Trigonal Ti2Co2NiSi4 from first principles

The starting structure is that of CoSi2 (Fm-3m), with 1/3 of the Si replaced by Ti and 1/3 of the Co replaced by Ni in one ordered arrangement.

We optimised the atoms and lattice with plane-wave PBEsol in Quantum ESPRESSO, keeping the symmetry. For comparison we relaxed it with the machine-learned potential SevenNet-l3i5.

Computing times, on virtual CPUs of a shared server
Method | k-points | One run
PBEsol (Quantum ESPRESSO) | 10×10×3 | 85 s on 8 CPUs
SevenNet-l3i5 | n/a | under 1 s on 1 CPU
One run is the wall time to compute the 9-atom cell from scratch, at fixed geometry with those k-points, plus any analysis of its bands, orbitals and charges, which differs between methods.

The density of states is a broadened average over interpolated bands, and can be 20% or more from the value at the Fermi level itself. The properties listed below are for a state with no moment on Co or Ni.

The crystal is trigonal (P3m1). Its primitive cell in POSCAR format:
Ti2Co2NiSi4
1.0
3.743 0 0
-1.8715 3.2415 0
0 0 10.1395
Si Ti Co Ni
4 2 2 1
Direct
0.6667 0.3333 0.9275
0.6667 0.3333 0.4101
0.3333 0.6667 0.0906
0 0 0.2341
0 0 0.769
0.3333 0.6667 0.571
0 0 0.0071
0.6667 0.3333 0.6657
0.3333 0.6667 0.325

Formation energy (eV/atom): PBEsol gives −0.446, SevenNet-l3i5 gives −0.445
Volume per atom (Å³): PBEsol gives 13.67, SevenNet-l3i5 gives 14.08
Bulk modulus (GPa): SevenNet-l3i5 gives 145
Density of states at E_F (states/eV per atom): PBEsol gives 0.52
Shear modulus (GPa): SevenNet-l3i5 gives 33

It has no band gap in PBEsol.

At 0 K, SevenNet-l3i5 finds it unstable, with imaginary vibration in a supercell of 36 atoms (down to 56i cm⁻¹).